Relaxed structures: TiTaNb2C4

Films of TiTaNb2C4 with (110) faces were cut to different thicknesses. Each has the bulk's composition, and bare surfaces. The in-plane lattice was held at the bulk's, and all atoms relaxed.

The (110) surface of TiTaNb2C4 (P4mm), 4.4 Å film, relaxed in r2SCAN:
16
Lattice="8.8589 0 0 0 4.4504 0 0 0 15.2102" pbc="T T F"
C 8.837 0 6.436
C 4.449 0 6.493
C 2.26 2.225 6.468
C 6.608 2.225 6.539
Nb 2.238 0 6.593
Ta 6.611 0 6.591
Nb 0.027 2.225 6.603
Ti 4.406 2.225 6.596
Nb 0.027 0 8.607
Ti 4.406 0 8.614
Nb 2.238 2.225 8.618
Ta 6.611 2.225 8.619
C 2.26 0 8.743
C 6.608 0 8.671
C 4.449 2.225 8.718
C 8.837 2.225 8.774

The (110) surface of TiTaNb2C4 (P4mm), 4.4 Å film, relaxed in PBEsol:
16
Lattice="8.8017 0 0 0 4.4204 0 0 0 15.2102" pbc="T T F"
C 8.785 0 6.444
C 4.416 0 6.492
C 2.243 2.21 6.472
C 6.565 2.21 6.527
Nb 2.224 0 6.599
Ta 6.57 0 6.596
Nb 0.021 2.21 6.606
Ti 4.383 2.21 6.602
Nb 0.021 0 8.604
Ti 4.383 0 8.608
Nb 2.224 2.21 8.612
Ta 6.57 2.21 8.615
C 2.243 0 8.738
C 6.565 0 8.683
C 4.416 2.21 8.719
C 8.785 2.21 8.767

The (110) surface of TiTaNb2C4 (P4mm), 6.6 Å film, relaxed in r2SCAN:
24
Lattice="8.8589 0 0 0 4.4504 0 0 0 17.4204" pbc="T T F"
C 8.838 0 6.404
C 2.262 2.225 6.432
C 4.443 0 6.509
C 6.6 2.225 6.456
Nb 2.251 0 6.624
Ta 6.61 0 6.636
Nb 0.001 2.225 6.627
Ti 4.428 2.225 6.619
Nb 0.033 0 8.71
C 2.262 0 8.71
Ti 4.41 0 8.71
C 6.611 0 8.71
Nb 2.243 2.225 8.71
C 4.438 2.225 8.71
Ta 6.601 2.225 8.71
C 8.841 2.225 8.71
Nb 2.251 0 10.797
Ta 6.61 0 10.785
Nb 0.001 2.225 10.793
Ti 4.428 2.225 10.801
C 4.443 0 10.912
C 8.838 0 11.016
C 2.262 2.225 10.988
C 6.6 2.225 10.964

The (110) surface of TiTaNb2C4 (P4mm), 6.6 Å film, relaxed in PBEsol:
24
Lattice="8.8017 0 0 0 4.4204 0 0 0 17.4204" pbc="T T F"
C 8.787 0 6.418
C 2.245 2.21 6.446
C 4.41 0 6.518
C 6.558 2.21 6.462
Nb 2.234 0 6.635
Ta 6.57 0 6.643
Nb 0.001 2.21 6.636
Ti 4.399 2.21 6.633
Nb 0.028 0 8.71
C 2.246 0 8.71
Ti 4.385 0 8.71
C 6.569 0 8.71
Nb 2.228 2.21 8.71
C 4.407 2.21 8.71
Ta 6.562 2.21 8.71
C 8.789 2.21 8.71
Nb 2.234 0 10.786
Ta 6.57 0 10.777
Nb 0.001 2.21 10.784
Ti 4.399 2.21 10.787
C 4.41 0 10.902
C 8.787 0 11.002
C 2.245 2.21 10.974
C 6.558 2.21 10.959

The (110) surface of TiTaNb2C4 (P4mm), 8.8 Å film, relaxed in r2SCAN:
32
Lattice="8.8589 0 0 0 4.4504 0 0 0 19.6306" pbc="T T F"
C 8.843 0 6.436
C 4.441 0 6.494
C 2.254 2.225 6.453
C 6.604 2.225 6.465
Nb 2.255 0 6.603
Ta 6.605 0 6.624
Ti 4.434 2.225 6.622
Nb 8.854 2.225 6.605
C 2.258 0 8.648
C 8.845 2.225 8.639
Ti 4.415 0 8.749
C 6.608 0 8.666
C 4.439 2.225 8.69
Nb 0.023 0 8.769
Nb 2.257 2.225 8.758
Ta 6.593 2.225 8.765
Nb 2.257 0 10.873
C 4.439 0 10.941
Ta 6.593 0 10.866
Nb 0.023 2.225 10.861
Ti 4.415 2.225 10.881
C 8.845 0 10.991
C 2.258 2.225 10.982
C 6.608 2.225 10.964
Ti 4.434 0 13.009
Nb 8.854 0 13.026
Nb 2.255 2.225 13.028
Ta 6.605 2.225 13.007
C 4.441 2.225 13.137
C 2.254 0 13.177
C 6.604 0 13.165
C 8.843 2.225 13.195

The (110) surface of TiTaNb2C4 (P4mm), 8.8 Å film, relaxed in PBEsol:
32
Lattice="8.8017 0 0 0 4.4204 0 0 0 19.6306" pbc="T T F"
C 4.409 0 6.51
C 8.79 0 6.453
C 2.239 2.21 6.472
C 6.562 2.21 6.476
Nb 2.237 0 6.624
Ta 6.566 0 6.637
Ti 4.404 2.21 6.643
Nb 8.798 2.21 6.622
C 2.243 0 8.664
C 6.566 0 8.677
C 4.408 2.21 8.701
C 8.791 2.21 8.656
Nb 0.019 0 8.769
Ti 4.389 0 8.756
Nb 2.24 2.21 8.762
Ta 6.555 2.21 8.767
Nb 2.24 0 10.869
C 4.408 0 10.93
Ta 6.555 0 10.864
Nb 0.019 2.21 10.862
Ti 4.389 2.21 10.874
C 8.791 0 10.975
C 2.243 2.21 10.966
C 6.566 2.21 10.954
Ti 4.404 0 12.987
Nb 8.798 0 13.009
Nb 2.237 2.21 13.007
Ta 6.566 2.21 12.993
C 4.409 2.21 13.121
C 2.239 0 13.158
C 6.562 0 13.155
C 8.79 2.21 13.177

The (110) surface of TiTaNb2C4 (P4mm), 11.1 Å film, relaxed in r2SCAN:
40
Lattice="8.8589 0 0 0 4.4504 0 0 0 21.8408" pbc="T T F"
C 8.833 0 6.392
C 2.255 2.225 6.419
C 4.45 0 6.486
C 6.608 2.225 6.477
Nb 2.249 0 6.586
Ta 6.612 0 6.619
Ti 4.432 2.225 6.606
Nb 8.849 2.225 6.586
Nb 0.057 0 8.703
C 2.264 0 8.68
Ti 4.393 0 8.743
C 6.614 0 8.687
Nb 2.257 2.225 8.701
C 4.439 2.225 8.694
Ta 6.584 2.225 8.743
C 8.84 2.225 8.678
Nb 2.248 0 10.92
C 4.444 0 10.92
Ta 6.602 0 10.92
C 8.831 0 10.92
Nb 0.027 2.225 10.92
C 2.253 2.225 10.92
Ti 4.402 2.225 10.92
C 6.62 2.225 10.92
Nb 0.057 0 13.138
Ti 4.393 0 13.098
Nb 2.257 2.225 13.14
C 4.439 2.225 13.147
Ta 6.584 2.225 13.098
C 2.264 0 13.161
C 6.614 0 13.154
C 8.84 2.225 13.163
Ta 6.612 0 15.221
Ti 4.432 2.225 15.234
Nb 2.249 0 15.255
Nb 8.849 2.225 15.255
C 4.45 0 15.355
C 8.833 0 15.449
C 2.255 2.225 15.422
C 6.608 2.225 15.364

The (110) surface of TiTaNb2C4 (P4mm), 11.1 Å film, relaxed in PBEsol:
40
Lattice="8.8017 0 0 0 4.4204 0 0 0 21.8408" pbc="T T F"
C 8.782 0 6.416
C 4.415 0 6.513
C 2.239 2.21 6.453
C 6.565 2.21 6.493
Nb 2.23 0 6.619
Ta 6.573 0 6.639
Ti 4.401 2.21 6.64
Nb 8.796 2.21 6.612
Nb 0.041 0 8.718
C 2.247 0 8.7
C 6.571 0 8.703
Nb 2.239 2.21 8.72
C 4.407 2.21 8.713
Ta 6.55 2.21 8.748
C 8.788 2.21 8.696
Ti 4.374 0 8.762
Nb 2.231 0 10.92
C 4.411 0 10.92
Ta 6.565 0 10.92
C 8.781 0 10.92
Nb 0.02 2.21 10.92
C 2.237 2.21 10.92
Ti 4.381 2.21 10.92
C 6.577 2.21 10.92
Nb 0.041 0 13.123
C 2.247 0 13.141
Ti 4.374 0 13.079
C 6.571 0 13.138
Nb 2.239 2.21 13.121
C 4.407 2.21 13.127
Ta 6.55 2.21 13.092
C 8.788 2.21 13.145
Nb 2.23 0 15.222
Ta 6.573 0 15.202
Ti 4.401 2.21 15.201
Nb 8.796 2.21 15.229
C 4.415 0 15.328
C 6.565 2.21 15.348
C 8.782 0 15.425
C 2.239 2.21 15.388
